Relaxed structures: ZnGaAlO4

Biaxial strain was applied to ZnGaAlO4 in the (001) plane. Positive strain is tensile. The atoms and the rest of the lattice relaxed, so that the only stress is the imposed one.

ZnGaAlO4 (Imma), -2.4% biaxial strain in the (001) plane, relaxed in PBEsol (VASP):
{"group": "Imma", "cell": {"a": 5.636, "b": 5.709, "c": 8.466}, "sites": [["Al", "4c", 0.25, 0.25, 0.25], ["Ga", "4a", 0, 0, 0], ["O", "8h", 0, 0.0264, 0.2382], ["O", "8i", 0.2355, 0.25, 0.0216], ["Zn", "4e", 0, 0.25, 0.6267]]}

ZnGaAlO4 (Imma), -1.2% biaxial strain in the (001) plane, relaxed in PBEsol (VASP):
{"group": "Imma", "cell": {"a": 5.705, "b": 5.779, "c": 8.355}, "sites": [["Al", "4c", 0.25, 0.25, 0.25], ["Ga", "4a", 0, 0, 0], ["O", "8h", 0, 0.0287, 0.24], ["O", "8i", 0.2329, 0.25, 0.0196], ["Zn", "4e", 0, 0.25, 0.6268]]}

ZnGaAlO4 (Imma), +1.2% biaxial strain in the (001) plane, relaxed in PBEsol (VASP):
{"group": "Imma", "cell": {"a": 5.844, "b": 5.919, "c": 8.132}, "sites": [["Al", "4d", 0.25, 0.25, 0.75], ["Ga", "4a", 0, 0, 0], ["O", "8h", 0, 0.0328, 0.7565], ["O", "8i", 0.228, 0.25, 0.9844], ["Zn", "4e", 0, 0.25, 0.3733]]}

ZnGaAlO4 (Imma), +2.4% biaxial strain in the (001) plane, relaxed in PBEsol (VASP):
{"group": "Imma", "cell": {"a": 5.913, "b": 5.989, "c": 8.023}, "sites": [["Al", "4d", 0.25, 0.25, 0.75], ["Ga", "4a", 0, 0, 0], ["O", "8h", 0, 0.0347, 0.7547], ["O", "8i", 0.2258, 0.25, 0.9864], ["Zn", "4e", 0, 0.25, 0.3735]]}

ZnGaAlO4 (Imma), +2.4% biaxial strain in the (001) plane, other dimensions held, relaxed in PBEsol (VASP):
{"group": "Imma", "cell": {"a": 5.913, "b": 5.989, "c": 8.243}, "sites": [["Al", "4d", 0.25, 0.25, 0.75], ["Ga", "4a", 0, 0, 0], ["O", "8h", 0, 0.0331, 0.7573], ["O", "8i", 0.2274, 0.25, 0.9835], ["Zn", "4e", 0, 0.25, 0.3741]]}
